Sc2MnFeAu8 (I4/mmm)

Sc2MnFeAu8 was built from ScMnAu4 (P4/mmm) by replacing 50% of the Mn by Fe in an ordered pattern.

The geometry is from r2SCAN (our DFT code, 500 eV cutoff) under symmetry constraints. Values from the hybrid HSE06 (our DFT code) and PBEsol (our DFT code) follow a separate relaxation.

Computing times, on virtual CPUs of a shared AMD EPYC server
Method | k-points | One run
r2SCAN (our DFT code) | 7×7×7 | 94 s on 2 CPUs
PBEsol (our DFT code) | 7×7×7 | 1.9 min on 1 CPU
v2-sregTM (VASP) | 7×7×7 | not given
TPSS (VASP) | 7×7×7 | not given
HSEsol (our DFT code) | 7×7×7 | 2.3 min on 16 CPUs
HSE06 (our DFT code) | 7×7×7 | 1.8 min on 16 CPUs
PBEsol+DMFT (w2dynamics) | 8×8×8 | not given
One run is the wall time to compute the 12-atom cell from scratch, at fixed geometry with those k-points, plus any analysis of its bands, orbitals and charges, which differs between methods. DMFT's k-points and times are for primitive cells, which can have fewer atoms, and one run covers its bands and all the iterations of its loop.

The formation energy's elemental references include antiferromagnetic fcc Mn. HSE06 tends to make a metal's bands too wide and its moments too large, so a GGA is often nearer to measurement. The density of states is a broadened average over interpolated bands, and can be 20% or more from the value at the Fermi level itself. Bulk Sc2MnFeAu8 was computed with parallel spins. At its relaxed geometry under PBEsol, the lower of two antiparallel starts ends within 15 meV per magnetic atom, so the true order is left open.

{"space_group": "I4/mmm (No. 139)", "abc_angstrom": [4.908, 4.908, 17.375], "angles": [90, 90, 90], "sites": [["Sc", "4d", 0, 0.5, 0.25], ["Fe", "2b", 0, 0, 0.5], ["Mn", "2a", 0, 0, 0], ["Au", "8g", 0, 0.5, 0.079], ["Au", "4e", 0, 0, 0.3361], ["Au", "4e", 0, 0, 0.1667]]}

Formation energy (eV/atom): r2SCAN gives −0.480, HSE06 gives −0.507, PBEsol gives −0.378
Spin moment per atom (μB): r2SCAN gives 0.64, HSE06 gives 0.67, PBEsol gives 0.59
Volume per atom (Å³): r2SCAN gives 17.44, HSE06 gives 17.67, PBEsol gives 16.85
Bulk modulus (GPa): PBEsol gives 147
Density of states within 0.4 eV of E_F (states/eV per atom): r2SCAN gives 0.40, HSE06 gives 0.30, PBEsol gives 0.53
Shear modulus (GPa): PBEsol gives 39

It has no band gap in r2SCAN. It has none in HSEsol or HSE06 either. Dynamical mean-field theory (PBEsol+DMFT in w2dynamics; U = 6.6 eV and J = 0.82 eV on Fe d; U = 6 eV and J = 0.76 eV on Mn d) describes the paramagnet at 600 K. Such results depend on U and J. The paramagnet is a bad metal, in which d electrons of Mn scatter too strongly to form quasiparticles, so it has no mass enhancement. It has unscreened d moments of up to 3.9 μB.

At 0 K, r2SCAN finds no imaginary vibration at the zone centre. Its r2SCAN energy of mixing from ScMnAu4 and ScFeAu4 in the P4/mmm structure is −3 meV/atom.